Relaxed structures: YSc2N3

Films of YSc2N3 were cut with (001) or (100) faces. Each has the bulk's composition, and bare surfaces. Indices refer to the conventional cell of the ordered crystal (P4/nmm). On the cubic axes of the simpler crystal in which Sc and Y aren't told apart, (001) is of the type {100} and (100) is of the type {110}. The in-plane lattice was held at the bulk's, and all atoms relaxed.

YSc2N3 (P4/nmm), relaxed in HSE06 (VASP):
{"group": "P4/nmm", "origin": 2, "cell": {"a": 3.291, "c": 13.85}, "sites": [["N", "2c", 0.25, 0.25, 0.0931], ["N", "2c", 0.25, 0.25, 0.4198], ["N", "2c", 0.25, 0.25, 0.738], ["Sc", "2c", 0.25, 0.25, 0.2613], ["Sc", "2c", 0.25, 0.25, 0.5798], ["Y", "2c", 0.25, 0.25, 0.9087]]}

The (001) surface of YSc2N3 (P4/nmm), 13.8 Å film, relaxed in HSE06 (VASP):
12
Lattice="3.2914 0 0 0 3.2914 0 0 0 24.2679" pbc="T T F"
Y 1.646 0 6.514
N 0 1.646 6.596
N 1.646 0 8.822
Sc 0 1.646 8.822
Sc 1.646 0 11.029
N 0 1.646 11.028
N 1.646 0 13.24
Sc 0 1.646 13.239
Sc 1.646 0 15.445
N 0 1.646 15.446
N 1.646 0 17.672
Y 0 1.646 17.754

The (001) surface of YSc2N3 (P4/nmm), 13.8 Å film, relaxed in PBEsol (Quantum ESPRESSO):
12
Lattice="3.2725 0 0 0 3.2725 0 0 0 24.2679" pbc="T T F"
Y 1.636 0 6.548
N 0 1.636 6.645
N 1.636 0 8.843
Sc 0 1.636 8.849
Sc 1.636 0 11.037
N 0 1.636 11.036
N 1.636 0 13.232
Sc 0 1.636 13.231
Sc 1.636 0 15.419
N 0 1.636 15.425
N 1.636 0 17.623
Y 0 1.636 17.72

The (001) surface of YSc2N3 (P4/nmm), 13.8 Å film, relaxed in r2SCAN (VASP):
12
Lattice="3.3024 0 0 0 3.3024 0 0 0 24.2679" pbc="T T F"
Y 1.651 0 6.498
N 0 1.651 6.589
N 1.651 0 8.815
Sc 0 1.651 8.818
Sc 1.651 0 11.026
N 0 1.651 11.027
N 1.651 0 13.241
Sc 0 1.651 13.242
Sc 1.651 0 15.45
N 0 1.651 15.453
N 1.651 0 17.678
Y 0 1.651 17.77

The (100) surface of YSc2N3 (P4/nmm), 9.8 Å film, relaxed in HSE06 (VASP):
36
Lattice="3.2914 0 0 0 13.8495 0 0 0 21.1872" pbc="T T F"
Y 0 12.383 6.425
N 0 1.583 6.493
Sc 0 3.624 6.711
N 0 10.215 6.71
N 0 5.878 6.762
Sc 0 7.982 6.773
Y 1.646 1.236 7.903
N 1.646 12.571 7.86
N 1.646 3.616 8.11
Sc 1.646 5.806 8.111
N 1.646 8.049 8.109
Sc 1.646 10.225 8.097
N 0 1.238 9.832
Sc 0 3.554 9.829
N 0 10.277 9.848
Y 0 12.63 9.797
N 0 5.802 9.885
Sc 0 8.044 9.883
N 1.646 3.572 11.339
Sc 1.646 5.806 11.304
N 1.646 8.048 11.302
Y 1.646 1.219 11.39
Sc 1.646 10.295 11.358
N 1.646 12.612 11.355
Sc 0 3.624 13.09
N 0 5.8 13.079
Sc 0 8.044 13.077
N 0 10.233 13.077
N 0 1.279 13.327
Y 0 12.613 13.284
Sc 1.646 5.868 14.414
N 1.646 7.971 14.425
N 1.646 3.635 14.477
Sc 1.646 10.226 14.476
N 1.646 12.267 14.694
Y 1.646 1.466 14.763
